Crystal record: YInCl2 (R3m)

The starting structure is that of YCl (R-3m), with half of the Y replaced by In in one ordered arrangement.

VASP relaxed the cell in PBE+D3(BJ), with PBE PAW potentials (Cl, Y_sv, In_d), a 450 eV cutoff, Gaussian smearing of 0.1 eV.

Computing times, on virtual CPUs of a shared server
Method | k-points | One run
PBE+D3(BJ) (VASP) | 11×11×11 | 2.1 min on 2 CPUs
One run is the wall time to compute the 4-atom cell from scratch, at fixed geometry with those k-points, plus any analysis of its bands, orbitals and charges, which differs between methods.

The density of states is a broadened average over interpolated bands, and can be 20% or more from the value at the Fermi level itself. The Fermi velocity is from interpolated bands, which at times puts it 10 to 20% too low.

Method | Formation energy (eV/atom) | Volume per atom (Å³) | Density of states at E_F (states/eV per atom) | Mean Fermi velocity (10⁵ m/s)
PBE+D3(BJ) | −1.188 | 25.67 | 1.03 | 1.7

It has no band gap in PBE+D3(BJ), and the states at the Fermi level are mainly Y d.

The crystal is trigonal (R3m). Its primitive cell in POSCAR format:
YInCl2
1.0
-3.6316 0 0
1.8158 -3.145 0
1.8158 1.0483 8.9884
Cl Y In
2 1 1
Direct
0.2244 0.6122 0.8367
0.779 0.3895 0.1684
0.5739 0.7869 0.3608
0.4227 0.2114 0.6341